Relaxed structures: Fe13Ge3

In Fe13Ge3, one Ge atom in 6 was replaced by Cd or Au. All runs used one cell of 32 atoms, in which the atoms and the lattice relaxed.

Cd substituting for Ge in Fe13Ge3 (Pm-3m), 1 in 6, spin-polarized, relaxed in r2SCAN:
{"group": "I4/mmm", "cell": {"a": 8.154, "c": 11.783}, "sites": [["Cd", "2a", 0, 0, 0], ["Fe", "4c", 0, 0.5, 0], ["Fe", "4d", 0, 0.5, 0.25], ["Fe", "4e", 0, 0, 0.2509], ["Fe", "8h", 0.2488, 0.2488, 0.5], ["Fe", "16n", 0, 0.2545, 0.3772], ["Fe", "16n", 0, 0.2609, 0.1248], ["Ge", "2b", 0, 0, 0.5], ["Ge", "8f", 0.25, 0.25, 0.25]]}

Cd substituting for Ge in Fe13Ge3 (Pm-3m), 1 in 6, spin-polarized, relaxed in PBEsol:
{"group": "I4/mmm", "cell": {"a": 8.053, "c": 11.241}, "sites": [["Cd", "2b", 0, 0, 0.5], ["Fe", "4c", 0, 0.5, 0], ["Fe", "4d", 0, 0.5, 0.25], ["Fe", "4e", 0, 0, 0.2491], ["Fe", "8h", 0.2493, 0.2493, 0.5], ["Fe", "16n", 0, 0.2522, 0.1231], ["Fe", "16n", 0, 0.2613, 0.373], ["Ge", "2a", 0, 0, 0], ["Ge", "8f", 0.25, 0.25, 0.25]]}

Au substituting for Ge in Fe13Ge3 (Pm-3m), 1 in 6, spin-polarized, relaxed in r2SCAN:
{"group": "I4/mmm", "cell": {"a": 8.131, "c": 11.827}, "sites": [["Au", "2a", 0, 0, 0], ["Fe", "4c", 0, 0.5, 0], ["Fe", "4d", 0, 0.5, 0.25], ["Fe", "4e", 0, 0, 0.2503], ["Fe", "8h", 0.2483, 0.2483, 0.5], ["Fe", "16n", 0, 0.2543, 0.3772], ["Fe", "16n", 0, 0.2606, 0.1246], ["Ge", "2b", 0, 0, 0.5], ["Ge", "8f", 0.25, 0.25, 0.25]]}

Au substituting for Ge in Fe13Ge3 (Pm-3m), 1 in 6, spin-polarized, relaxed in PBEsol:
{"group": "I4/mmm", "cell": {"a": 8.051, "c": 11.218}, "sites": [["Au", "2b", 0, 0, 0.5], ["Fe", "4c", 0, 0.5, 0], ["Fe", "4d", 0, 0.5, 0.25], ["Fe", "4e", 0, 0, 0.2504], ["Fe", "8h", 0.2481, 0.2481, 0.5], ["Fe", "16n", 0, 0.2524, 0.1231], ["Fe", "16n", 0, 0.2607, 0.3729], ["Ge", "2a", 0, 0, 0], ["Ge", "8f", 0.25, 0.25, 0.25]]}
